ScPdPtZn (F-43m)

This crystal was modelled from ScRhPtZn (F-43m) by replacing Rh by Pd.

Method
The geometry is from r2SCAN (our DFT code, 500 eV cutoff) under symmetry constraints. Values from the hybrid HSE06 (our DFT code) follow a separate relaxation.

Computing times, on virtual CPUs of a shared AMD EPYC server
Method | k-points | One run
r2SCAN (our DFT code) | 10×10×10 | 24 s on 1 CPU
MS1 (VASP) | 10×10×10 | not given
LAK (VASP) | 10×10×10 | not given
HSE06 (our DFT code) | 8×8×8 | 31 s on 4 CPUs
PBEsol+DMFT (w2dynamics) | 16×16×16 | not given
One run is the wall time to compute the 4-atom cell from scratch, at fixed geometry with those k-points, plus any analysis of its bands, orbitals and charges, which differs between methods. DMFT's k-points and times are for primitive cells, which can have fewer atoms, and one run covers its bands and all the iterations of its loop.

A machine-learned potential finds that this structure, once disturbed, distorts and gains at least 14 meV per atom. The plasma energy is the unscreened one, from the bands' slopes on the Fermi surface, which was sampled on a fine grid of its own, and not on the k-mesh. It is not the plasmon's energy, which is shifted by transitions between bands. Among metals that have been measured, Drude fits to optical data mostly come within 10% of such values for simple and noble metals. They are up to about 40% lower for transition metals and their compounds, and lower still for strongly correlated ones. Spin-orbit coupling can matter with Pt: in tests on metals with 5d elements, it lowered the plasma energy by 5% typically and 17% at most. The product ρλ of resistivity and mean free path follows from the Fermi surface alone, which was sampled on a fine grid of its own, and not on the k-mesh. It assumes one mean free path λ for all electrons, and gives neither ρ nor λ by itself. The smaller it is, the less resistivity a thin film's or wire's surfaces add. As a guide to real films it is rough: among metals that have been measured, fits to resistivity against thickness match it for some, and are larger for most, at times tenfold. Spin-orbit coupling can matter with Pt: in tests on W and Pt, it raised ρλ by 10 to 25%. HSE06 tends to make a metal's bands too wide and its moments too large, so a GGA is often nearer to measurement.

Structure
The crystal is cubic (F-43m). Its primitive cell in POSCAR format:
ScPdPtZn
1.0
0 3.1595 3.1595
3.1595 0 3.1595
3.1595 3.1595 0
Sc Zn Pd Pt
1 1 1 1
Direct
0 0 0
0.5 0.5 0.5
0.75 0.75 0.75
0.25 0.25 0.25

Properties
Formation energy (eV/atom): r2SCAN gives −0.937, HSE06 gives −1.041
Volume per atom (Å³): r2SCAN gives 15.77, HSE06 gives 15.96
Drude plasma energy (mean over directions), in eV: r2SCAN gives 6.18
Resistivity times mean free path, ρλ (mean over directions), in 10⁻¹⁶ Ω m²: r2SCAN gives 9.11

It has no band gap in r2SCAN. It has none in HSE06 either. Dynamical mean-field theory (PBEsol+DMFT in w2dynamics; U = 5.1 eV and J = 0.7 eV on Pd d) describes the paramagnet at 600 K. Such results depend on U and J. The paramagnet is a Fermi liquid. It has a mass enhancement of 1.0 and no large unscreened d moment.

Stability
At 0 K, PBEsol in our DFT code finds it unstable against strain, though local-orbital LDA in the program SIESTA finds no imaginary vibration at the zone centre.